Crystal record: H5AsCl2 (Imm2)

This crystal was built from H5NCl2 (Cm) by replacing N by As.

The geometry is from rev-vdW-DF2 (Quantum ESPRESSO, 40 Ry cutoff) under symmetry constraints. Values from the hybrid HSE06+D3(BJ) (VASP) and the machine-learned potential SevenNet-l3i5+D3(BJ) follow a separate relaxation.

Computing times, on virtual CPUs of a shared Intel Xeon server
Method | k-points | One run
rev-vdW-DF2 (Quantum ESPRESSO) | 5×5×5 | 4.9 min on 2 CPUs
r2SCAN+D3(BJ) (GPAW) | 5×5×5 | not given
DD-PBE0 (VASP) | 3×3×3 | not given
HSE06+D3(BJ) (VASP) | 3×3×3 | not given
SevenNet-l3i5+D3(BJ) | n/a | under 1 s on 1 CPU
One run is the wall time to compute the 8-atom cell from scratch, at fixed geometry with those k-points, plus any analysis of its bands, orbitals and charges, which differs between methods. One run of DD-PBE0 (VASP) leaves out the run for its permittivity. Semilocal runs correct the energies, forces and stresses of HSE06+D3(BJ) (VASP) for a coarse k-mesh, and a single run's time leaves them out.

HSE06+D3(BJ) (VASP): In tests on layered crystals, this functional made a layer's own lattice about 1% too small, and put the layers about 3% too close. The HSE06+D3(BJ) k-mesh is coarse, which can put its gap about 0.05 eV off.

The crystal is orthorhombic (Imm2). Its primitive cell in POSCAR format:
H5AsCl2
1.0
3.4732 3.4993 3.1728
3.4732 3.4993 -3.1728
-6.9464 0 0
H As Cl
5 1 2
Direct
0.9537 0.9537 0.4545
0.1312 0.1312 0.9511
0.1312 0.1312 0.3131
0.6861 0.0798 0.8838
0.0798 0.6861 0.8838
0.0084 0.0084 0.0093
0.755 0.755 0.2559
0.2184 0.2184 0.7192

Property | rev-vdW-DF2 | HSE06+D3(BJ) | SevenNet-l3i5+D3(BJ)
Band gap (eV) | 4.43 | 6.11 | n/a
Formation energy (eV/atom) | −0.201 | −0.229 | −0.153
Volume per atom (Å³) | 19.28 | 18.79 | 18.94
Bulk modulus (GPa) | 11 | n/a | 10
Harmonic-mean electron mass (m_e) | n/a | 0.448 | n/a

In rev-vdW-DF2 the gap is indirect; the valence edge is mainly Cl p; the conduction edge is mainly H s and As s. Local-orbital PBEsol+D3 in the program SIESTA disagrees on the formation energy, giving −0.397 eV/atom. The hybrid DD-PBE0 in the program VASP disagrees on the band gap, giving 7.80 eV.

At 0 K, rev-vdW-DF2 finds no imaginary vibration at the zone centre, though vdW-DF2 in the program VASP finds almost no stiffness against one strain.